Relaxed structures: Al3FeCo2Ni2

One point defect at a time was put into Al3FeCo2Ni2: Co-on-Al antisite (site 1 of 3); Ni vacancy. The perfect cell has 32 atoms. Its lattice was held, and the atoms relaxed.

A neutral Co-on-Al antisite (site 1 of 3) in Al3FeCo2Ni2 (I4mm), 32-atom cell, spin-polarized, relaxed in PBEsol (VASP):
{"group": "I4mm", "cell": {"a": 5.723, "c": 22.32}, "sites": [["Al", "2a", 0, 0, 0.0635], ["Al", "2a", 0, 0, 0.4353], ["Al", "2a", 0, 0, 0.5628], ["Al", "2a", 0, 0, 0.6886], ["Al", "2a", 0, 0, 0.9355], ["Al", "4b", 0, 0.5, 0.1869], ["Al", "4b", 0, 0.5, 0.3124], ["Al", "4b", 0, 0.5, 0.4384], ["Co", "2a", 0, 0, 0.1881], ["Co", "8c", 0.2483, 0.2483, 0.1246], ["Co", "8c", 0.2493, 0.2493, 0.3731], ["Fe", "2a", 0, 0, 0.3108], ["Fe", "2a", 0, 0, 0.8142], ["Fe", "4b", 0, 0.5, 0.0654], ["Ni", "8c", 0.2486, 0.2486, 0.7501], ["Ni", "8c", 0.2499, 0.2499, 0.0009]]}

A neutral Ni vacancy in Al3FeCo2Ni2 (I4mm), 32-atom cell, spin-polarized, relaxed in PBEsol (VASP):
31
Lattice="0 -5.7231 0 5.7231 0 0 -2.8616 2.8616 11.1598" pbc="T T T"
Ni 1.431 -4.292 0.013
Ni 4.292 -4.292 0.023
Ni 1.431 -1.431 0.023
Fe -0.035 -2.827 1.414
Al 2.925 -2.798 1.352
Al -0.064 -0.064 1.352
Fe 2.896 -0.035 1.414
Co 1.431 -4.292 2.699
Co 4.292 -4.292 2.742
Co 1.431 -1.431 2.742
Co 4.292 -1.431 2.809
Al 0.011 -2.872 4.14
Al 2.851 0.011 4.14
Al 2.853 -2.871 4.195
Al 0.009 0.009 4.195
Ni -1.431 -1.431 5.593
Ni 1.431 -1.431 5.596
Ni -1.431 1.431 5.596
Ni 1.431 1.431 5.588
Al -0.011 -2.851 6.984
Fe 2.87 -2.853 7.026
Fe -0.008 -0.008 7.026
Al 2.872 -0.011 6.984
Co 1.431 1.431 8.279
Co -1.431 -1.431 8.379
Co 1.431 -1.431 8.368
Co -1.431 1.431 8.368
Al 0.054 -2.916 9.839
Al 2.836 -2.888 9.752
Al 0.026 0.026 9.752
Al 2.807 0.054 9.839
